Computed properties of Cs2CaMn2Te4 (C2/m)

This crystal was derived from Cs2CaCd2Te4 (C2/m) by replacing Cd by Mn.

We optimised the atoms and lattice with plane-wave r2SCAN in VASP, keeping the symmetry. We then ran the hybrid HSE06 (VASP) on the result. For comparison we relaxed it with PBEsol (GPAW).

Computing times, on virtual CPUs of a shared Intel Xeon server
Method | k-points | One run
r2SCAN (VASP) | 6×3×6 | not given
r2SCAN (GPAW) | 6×3×6 | 26 min on 8 CPUs
PBEsol (GPAW) | 6×3×6 | 8.5 min on 8 CPUs
HSE06 (VASP) | 3×2×3 | not given
PBEsol+DMFT (w2dynamics) | 8×8×4 | not given
One run is the wall time to compute the 9-atom cell from scratch, at fixed geometry with those k-points, plus any analysis of its bands, orbitals and charges, which differs between methods. DMFT's k-points and times are for primitive cells, which can have fewer atoms, and one run covers its bands and all the iterations of its loop.

Spin-orbit coupling is left out of the properties listed below, though the crystal holds Te. The formation energy's elemental references include antiferromagnetic fcc Mn. Bulk Cs2CaMn2Te4 was computed with parallel spins. At its relaxed geometry under PBEsol, one antiparallel start ends about 210 meV per magnetic atom lower, so the moment, gap and stability given are not the ground state's.

The crystal is monoclinic (C2/m). Its primitive cell in extended XYZ format, in Å:
9
Lattice="0 4.613 0 -2.8055 0 8.5354 8.6488 -2.3065 -0.0568" pbc="T T T"
Ca 0 0 0
Mn 5.599 0 0.155
Mn 0.244 2.306 8.324
Te 3.045 0 1.391
Te 2.798 2.306 7.087
Te 7.631 0 1.895
Te -1.787 2.306 6.584
Cs 0.671 0 4.645
Cs 5.173 2.306 3.833

Mn has 4 Te at 2.67 to 2.84 Å.

At 0 K, the machine-learned potential PET-OMat-S finds no imaginary vibration in a supercell of 72 atoms.

Band gap (eV): r2SCAN gives 1.30, HSE06 gives 2.28, PBEsol gives 0.25
Formation energy (eV/atom): r2SCAN gives −1.200, PBEsol gives −0.751
Spin moment per atom (μB): r2SCAN gives 1.11, HSE06 gives 1.11, PBEsol gives 1.11
Volume per atom (Å³): r2SCAN gives 37.76, PBEsol gives 35.35

In r2SCAN the valence edge is mainly Te p and Mn d; the conduction edge is mainly Mn d. Dynamical mean-field theory (PBEsol+DMFT in w2dynamics; U = 6 eV and J = 0.76 eV on Mn d; a static U of 2 eV on Te p) describes the paramagnet at 600 K. Such results depend on U and J, and a gap is typically 0.6 eV off. The paramagnet is an insulator, whose states are 6% Mn d just below the gap and 16% just above. It has a gap of about 2.7 eV and unscreened d moments of up to 4.8 μB.